Al6Te7Se (Pm)

This crystal was built from In3Se4 (R-3m) by replacing In by Al, then replacing 87.5% of the Se by Te in an ordered pattern.

Structure relaxed by rev-vdW-DF2 in the program VASP.

Computing times, on virtual CPUs of a shared Intel Xeon server
Method | k-points | One run
rev-vdW-DF2 (VASP) | 9×6×3 | 2.3 min on 6 CPUs
r2SCAN+D3(BJ) (VASP) | 9×6×3 | 7.5 min on 2 CPUs
One run is the wall time to compute the 14-atom cell from scratch, at fixed geometry with those k-points, plus any analysis of its bands, orbitals and charges, which differs between methods.

The density of states is a broadened average over interpolated bands, and can be 20% or more from the value at the Fermi level itself.

Method | Formation energy (eV/atom) | Volume per atom (Å³) | Density of states within 0.4 eV of E_F (states/eV per atom)
rev-vdW-DF2 | −0.405 | 26.51 | 0.21

It has no band gap in rev-vdW-DF2, and the states at the Fermi level are mainly Te p and Al s.

Its rev-vdW-DF2 energy of mixing from Al3Se4 and Al3Te4 in the R-3m structure is +15 meV/atom.

The crystal is monoclinic (Pm). Its primitive cell in extended XYZ format, in Å:
14
Lattice="-1.9975 -3.4598 0 -6.0705 3.5048 -0.0001 2.0234 -1.1682 -13.2529" pbc="T T T"
Te -3.99 2.304 -8.344
Te -1.958 -1.176 -8.235
Te 0.17 -0.098 -4.929
Te -3.963 -0.019 -4.91
Te -2.153 -1.063 -1.625
Te -0.181 0.104 -11.658
Te -4.19 0.113 -11.658
Se -4.209 2.43 -1.555
Al -6.039 3.487 -0.083
Al -4.186 0.11 -0.081
Al 0.026 -2.322 -9.684
Al -1.927 1.112 -9.639
Al -5.931 1.118 -3.473
Al -1.848 1.067 -3.643